Trigonal Sc2VN3 from first principles

The starting structure is that of ScN (Fm-3m), with 1/3 of the Sc replaced by V in one ordered arrangement.

Structure relaxed by LDA in the program Quantum ESPRESSO. Relaxed separately: the machine-learned potential PET-OMat-S.

Computing times, on virtual CPUs of a shared server
Method | k-points | One run
LDA (Quantum ESPRESSO) | 14×14×5 | 82 s on 2 CPUs
PET-OMat-S | n/a | under 1 s on 1 CPU
One run is the wall time to compute the 6-atom cell from scratch, at fixed geometry with those k-points, plus any analysis of its bands, orbitals and charges, which differs between methods.

The density of states is a broadened average over interpolated bands, and can be 20% or more from the value at the Fermi level itself.

Property | Method and value
Formation energy (eV/atom) | LDA gives −2.044, PET-OMat-S gives −1.654
Volume per atom (Å³) | LDA gives 9.80, PET-OMat-S gives 10.44
Bulk modulus (GPa) | PET-OMat-S gives 216
Density of states at E_F (states/eV per atom) | LDA gives 0.27
Shear modulus (GPa) | PET-OMat-S gives 166
Debye temperature from elasticity (K) | PET-OMat-S gives 880
Highest phonon at Γ (cm⁻¹) | PET-OMat-S gives 621

It has no band gap in LDA, and the states at the Fermi level are mainly V d.

At 0 K, LDA in the program VASP finds no imaginary vibration at the zone centre, though PET-OMat-S finds it unstable, with imaginary vibration in a supercell of 24 atoms (down to 82i cm⁻¹).

The crystal is trigonal (P-3m1). Its primitive cell in JSON:
{"lattice_angstrom": [[1.5122, -2.6193, 0.0], [1.5122, 2.6193, 0.0], [0.0, 0.0, 7.421]], "species": ["N", "N", "N", "Sc", "Sc", "V"], "fractional": [[0.0, 0.0, 0.0], [0.3333, 0.6667, 0.3498], [0.6667, 0.3333, 0.6502], [0.3333, 0.6667, 0.8256], [0.6667, 0.3333, 0.1744], [0.0, 0.0, 0.5]]}